Relaxed structures: LaTl3

In LaTl3, every La atom was replaced by Y, Pr or Gd. Each began in the structure of LaTl3, and the atoms and the lattice relaxed within its symmetry.

LaTl3 (Pm-3m), relaxed in LDA (CP2K):
{"group": "Pm-3m", "cell": {"a": 4.764}, "sites": [["La", "1a", 0, 0, 0], ["Tl", "3c", 0, 0.5, 0.5]]}

LaTl3 (Pm-3m), relaxed in PBEsol (SIESTA):
{"group": "Pm-3m", "cell": {"a": 4.813}, "sites": [["La", "1a", 0, 0, 0], ["Tl", "3c", 0, 0.5, 0.5]]}

YTl3 (Pm-3m), relaxed in r2SCAN (GPAW):
{"group": "Pm-3m", "cell": {"a": 4.719}, "sites": [["Tl", "3c", 0, 0.5, 0.5], ["Y", "1a", 0, 0, 0]]}

YTl3 (Pm-3m), relaxed in PBEsol (SIESTA):
{"group": "Pm-3m", "cell": {"a": 4.687}, "sites": [["Tl", "3c", 0, 0.5, 0.5], ["Y", "1a", 0, 0, 0]]}

PrTl3 (Pm-3m), spin-polarized, not the ground state, relaxed in PBE (VASP):
{"group": "Pm-3m", "cell": {"a": 4.858}, "sites": [["Pr", "1a", 0, 0, 0], ["Tl", "3c", 0, 0.5, 0.5]]}

GdTl3 (Pm-3m), spin-polarized, relaxed in PBE (VASP):
{"group": "Pm-3m", "cell": {"a": 4.806}, "sites": [["Gd", "1a", 0, 0, 0], ["Tl", "3c", 0, 0.5, 0.5]]}
